Relaxed structures: MgZn3O4

Hydrostatic pressure was applied to MgZn3O4. The atoms and the lattice relaxed at each pressure.

MgZn3O4 (Pmm2), relaxed in PBEsol+U (Quantum ESPRESSO):
{"group": "Pmm2", "cell": {"a": 3.236, "b": 6.454, "c": 4.546}, "sites": [["Mg", "1c", 0.5, 0, 0.5042], ["O", "1a", 0, 0, 0.7476], ["O", "1b", 0, 0.5, 0.7487], ["O", "2h", 0.5, 0.2477, 0.2513], ["Zn", "1d", 0.5, 0.5, 0.4964], ["Zn", "2g", 0, 0.2499, 0.0003]]}

MgZn3O4 (Pmm2), at 5 GPa, relaxed in PBEsol (VASP):
{"group": "Pmm2", "cell": {"a": 3.202, "b": 6.381, "c": 4.484}, "sites": [["Mg", "1c", 0.5, 0, 0.5041], ["O", "1a", 0, 0, 0.7474], ["O", "1b", 0, 0.5, 0.7489], ["O", "2h", 0.5, 0.2478, 0.2511], ["Zn", "1d", 0.5, 0.5, 0.4966], ["Zn", "2g", 0, 0.2497, 0.0004]]}

MgZn3O4 (Pmm2), at 5 GPa, relaxed in PBE (CP2K):
{"group": "Pmm2", "cell": {"a": 3.257, "b": 6.478, "c": 4.555}, "sites": [["Mg", "1c", 0.5, 0, 0.5078], ["O", "1a", 0, 0, 0.7486], ["O", "1b", 0, 0.5, 0.7471], ["O", "2h", 0.5, 0.2472, 0.2505], ["Zn", "1d", 0.5, 0.5, 0.4947], ["Zn", "2g", 0, 0.2503, 0.0004]]}

MgZn3O4 (Pmm2), at 10 GPa, relaxed in PBEsol (VASP):
{"group": "Pmm2", "cell": {"a": 3.174, "b": 6.322, "c": 4.434}, "sites": [["Mg", "1c", 0.5, 0, 0.5041], ["O", "1a", 0, 0, 0.7466], ["O", "1b", 0, 0.5, 0.7491], ["O", "2h", 0.5, 0.2476, 0.2512], ["Zn", "1d", 0.5, 0.5, 0.4969], ["Zn", "2g", 0, 0.2495, 0.0005]]}

MgZn3O4 (Pmm2), at 10 GPa, relaxed in PBE (CP2K):
{"group": "Pmm2", "cell": {"a": 3.226, "b": 6.412, "c": 4.498}, "sites": [["Mg", "1c", 0.5, 0, 0.5077], ["O", "1a", 0, 0, 0.7478], ["O", "1b", 0, 0.5, 0.7472], ["O", "2h", 0.5, 0.2469, 0.2507], ["Zn", "1d", 0.5, 0.5, 0.4948], ["Zn", "2g", 0, 0.2501, 0.0006]]}

MgZn3O4 (Pmm2), at 20 GPa, relaxed in PBEsol (VASP):
{"group": "Pmm2", "cell": {"a": 3.134, "b": 6.233, "c": 4.334}, "sites": [["Mg", "1c", 0.5, 0, 0.5043], ["O", "1a", 0, 0, 0.7451], ["O", "1b", 0, 0.5, 0.7493], ["O", "2h", 0.5, 0.2471, 0.2513], ["Zn", "1d", 0.5, 0.5, 0.4972], ["Zn", "2g", 0, 0.2491, 0.0008]]}

MgZn3O4 (Pmm2), at 20 GPa, relaxed in PBEsol+U (Quantum ESPRESSO):
{"group": "Pmm2", "cell": {"a": 3.138, "b": 6.244, "c": 4.328}, "sites": [["Mg", "1c", 0.5, 0, 0.5045], ["O", "1a", 0, 0, 0.7442], ["O", "1b", 0, 0.5, 0.7494], ["O", "2h", 0.5, 0.2465, 0.2519], ["Zn", "1d", 0.5, 0.5, 0.4968], ["Zn", "2g", 0, 0.249, 0.0007]]}

MgZn3O4 (Pmm2), at 20 GPa, relaxed in PBE (CP2K):
{"group": "Pmm2", "cell": {"a": 3.185, "b": 6.32, "c": 4.377}, "sites": [["Mg", "1c", 0.5, 0, 0.5078], ["O", "1a", 0, 0, 0.7463], ["O", "1b", 0, 0.5, 0.7473], ["O", "2h", 0.5, 0.2463, 0.2508], ["Zn", "1d", 0.5, 0.5, 0.4951], ["Zn", "2g", 0, 0.2499, 0.001]]}
